Crystal record: Lu4Sc2RhO12 (P1)

Lu4Sc2RhO12 was modelled from Sc6IrO12 (R-3) by replacing 66.7% of the Sc by Lu in an ordered pattern, then replacing Ir by Rh.

How was it computed?
We optimised the atoms and lattice with plane-wave r2SCAN in our DFT code. We then ran the hybrid HSE06 (our DFT code) on the result. For comparison we relaxed it with PBEsol (our DFT code).

Computing times, on virtual CPUs of a shared AMD EPYC server
Method | k-points | One run
r2SCAN (our DFT code) | 6×6×6 | 2.8 min on 12 CPUs
r2SCAN (VASP) | 6×6×6 | not given
PBEsol (our DFT code) | 6×6×6 | 3.9 min on 8 CPUs
r2SCAN+rVV10 (our DFT code) | 6×6×6 | 3.6 min on 6 CPUs
HSE12s (our DFT code) | 3×3×3 | 2.5 min on 4 CPUs
HSE06 (our DFT code) | 6×6×6 | 13 min on 16 CPUs
PBEsol+DMFT (w2dynamics) | 6×6×6 | not given
One run is the wall time to compute the 19-atom cell from scratch, at fixed geometry with those k-points, plus any analysis of its bands, orbitals and charges, which differs between methods. DMFT's k-points and times are for primitive cells, which can have fewer atoms, and one run covers its bands and all the iterations of its loop.

The spins were started parallel, and another order may lie lower.

Where are the atoms?
The crystal is triclinic (P1). Its primitive cell in extended XYZ format, in Å:
19
Lattice="4.7662 2.7417 3.0217 -4.7028 2.6968 2.9617 -0.007 -5.4541 3.0061" pbc="T T T"
O -1.041 -4.236 4.058
O 1.136 4.238 4.918
O -3.106 2.948 4.023
O 3.154 -2.956 4.967
O 4.209 1.131 3.998
O -4.12 -1.165 4.995
O -1.147 1.471 5.407
O 1.236 -1.633 3.626
O 1.934 0.188 5.444
O -1.929 -0.279 3.595
O -0.734 -1.749 5.436
O 0.816 1.892 3.574
Lu -1.374 1.748 3.193
Lu 2.219 0.322 3.23
Lu -0.801 -2.144 3.179
Lu 0.85 2.119 5.814
Sc 1.343 -1.738 5.742
Sc -2.136 -0.309 5.737
Rh 0.056 -0.007 8.96

What is known of its stability?
At 0 K, the machine-learned potential MACE-MPA-0 finds no imaginary vibration at the zone centre.

What does the calculation predict?
Property | Method and value
Band gap (eV) | r2SCAN gives 0.36, HSE06 gives 1.19, PBEsol gives 0.10
Formation energy (eV/atom) | r2SCAN gives −3.162, PBEsol gives −2.956
Spin moment per atom (μB) | r2SCAN gives 0.16, HSE06 gives 0.16, PBEsol gives 0.16
Volume per atom (Å³) | r2SCAN gives 12.21, PBEsol gives 12.03

In r2SCAN the valence edge is mainly O p; the conduction edge is mainly Rh d and O p. Dynamical mean-field theory (PBEsol+DMFT in w2dynamics; U = 4.5 eV and J = 0.67 eV on Rh d; a static U of 8 eV on O p; no 4f states) describes the paramagnet at 600 K. Such results depend on U and J, and a gap is typically 0.6 eV off. The paramagnet is an insulator, whose states are 23% Rh d just below the gap and 57% just above. It has a gap of about 0.4 eV and unscreened d moments of up to 1.9 μB.